Relaxed structures: NbWS4

Biaxial strain was applied to NbWS4 in the (0001) plane. Positive strain is tensile. The atoms and the rest of the lattice relaxed, so that the only stress is the imposed one.

NbWS4 (P-6m2), -1.6% biaxial strain in the (0001) plane, relaxed in rev-vdW-DF2 (VASP):
{"group": "P-6m2", "cell": {"a": 3.192, "c": 12.288}, "sites": [["Nb", "1a", 0, 0, 0], ["S", "2g", 0, 0, 0.3724], ["S", "2h", "1/3", "2/3", 0.1313], ["W", "1d", "1/3", "2/3", 0.5]]}

NbWS4 (P-6m2), -0.8% biaxial strain in the (0001) plane, relaxed in rev-vdW-DF2 (VASP):
{"group": "P-6m2", "cell": {"a": 3.218, "c": 12.26}, "sites": [["Nb", "1a", 0, 0, 0], ["S", "2g", 0, 0, 0.3729], ["S", "2h", "1/3", "2/3", 0.1308], ["W", "1d", "1/3", "2/3", 0.5]]}

NbWS4 (P-6m2), +0.8% biaxial strain in the (0001) plane, relaxed in rev-vdW-DF2 (VASP):
{"group": "P-6m2", "cell": {"a": 3.269, "c": 12.204}, "sites": [["Nb", "1a", 0, 0, 0], ["S", "2g", 0, 0, 0.3737], ["S", "2h", "1/3", "2/3", 0.1299], ["W", "1d", "1/3", "2/3", 0.5]]}

NbWS4 (P-6m2), +1.6% biaxial strain in the (0001) plane, relaxed in rev-vdW-DF2 (VASP):
{"group": "P-6m2", "cell": {"a": 3.295, "c": 12.176}, "sites": [["Nb", "1a", 0, 0, 0], ["S", "2g", 0, 0, 0.3741], ["S", "2h", "1/3", "2/3", 0.1295], ["W", "1d", "1/3", "2/3", 0.5]]}

NbWS4 (P-6m2), +1.6% biaxial strain in the (0001) plane, other dimensions held, relaxed in rev-vdW-DF2 (VASP):
{"group": "P-6m2", "cell": {"a": 3.295, "c": 12.231}, "sites": [["Nb", "1a", 0, 0, 0], ["S", "2g", 0, 0, 0.3746], ["S", "2h", "1/3", "2/3", 0.129], ["W", "1d", "1/3", "2/3", 0.5]]}
